Magnetic moments of Li3Ni3OF7 (R3m)

The starting structure is Materials Project mp-753329.

Method
VASP relaxed the atoms and the lattice in PBE+U, with PBE PAW potentials (Li_sv, O, F, Ni_pv), a 520 eV cutoff, Gaussian smearing of 0.05 eV, U = 6.2 eV on Ni d and 5×5×5 k-points along the computed cell's own vectors. r2SCAN was run once at that geometry, with no U, from the same starting spins. The spins are collinear and spin–orbit coupling is left out, so no moment has an orbital part. An atom's moment is the part within a sphere round it, so the atoms' moments needn't add up to the cell's. In a test, such moments on V to Ni lay typically 0.2 to 0.4 μB from measured ordered moments. In a test, a search of spin orders like the one below ended with antiparallel spins for three in four known antiferromagnets, and with parallel ones for seven in eight ferromagnets.

Computing times, on virtual CPUs of a shared server
Method | k-points | Work | Runs | Total CPU time
PBE+U (VASP) | 5×5×5 | 1 cell of 14 atoms, relaxed | 5 | 3.7 h
r2SCAN (VASP) | 5×5×5 | 1 cell of 14 atoms, fixed geometry | 1 | 39 min
A total includes any relaxation, mostly from another method's geometry, and further runs for band edges, spin states, other properties or references, whose cells and meshes can differ.

The PBE+U formation energy is against the pure elements, each relaxed by the same method but with no U on Ni. It includes the fitted corrections of Wang et al. (2021) that the Materials Project uses: −0.687 eV for each O, −0.462 eV for each F and −2.541 eV for each Ni. In a test on known compounds, such values lay typically 0.05 eV per atom from measured enthalpies, and over 0.18 in one case of ten. It doesn't show whether the crystal is stable against other compounds.

Results
Property | Method and value
Net spin moment of the 14-atom cell | PBE+U gives 6.00 μB, r2SCAN gives 6.00 μB
Formation energy | PBE+U gives −2.521 eV/atom
Volume | PBE+U gives 10.82 Å³ per atom

In PBE+U the state given has parallel spins, and a gap at the computed k-points. Its spins started with sizes of 3 μB on Ni. The crystal was first relaxed from a start with parallel spins, and two other patterns of signs were then tried at that geometry. The first state is the one given. The nearest other had antiparallel spins that cancel, and lay within 1 meV per atom of Ni of it, above or below. So small a difference leaves the true order open. The relaxation kept the symmetry of the atoms and their starting spins. Any distortions of under 0.02 Å were then averaged out.

Structure
The crystal is trigonal (R3m). Its 14-atom cell in fractional coordinates:
a, b, c = 5.96, 5.96, 5.96 Å; α, β, γ = 60.52°, 60.52°, 60.52°
Li 0.001 0.001 0.001
Li 0.2579 0.2579 0.2579
Li 0.6239 0.6239 0.6239
O 0.3865 0.3865 0.3865
F 0.8644 0.8644 0.8644
F 0.857 0.3828 0.3828
F 0.3828 0.857 0.3828
F 0.3828 0.3828 0.857
F 0.8681 0.8681 0.3963
F 0.8681 0.3963 0.8681
F 0.3963 0.8681 0.8681
Ni 0.6151 0.1338 0.6151
Ni 0.6151 0.6151 0.1338
Ni 0.1338 0.6151 0.6151

Spin moments in μB, in the same order of atoms:
PBE+U: 0.00 0.00 0.00 0.14 0.04 0.05 0.05 0.05 0.05 0.05 0.05 1.81 1.81 1.81
r2SCAN: 0.00 0.00 0.00 0.24 0.06 0.07 0.07 0.07 0.07 0.07 0.07 1.71 1.71 1.71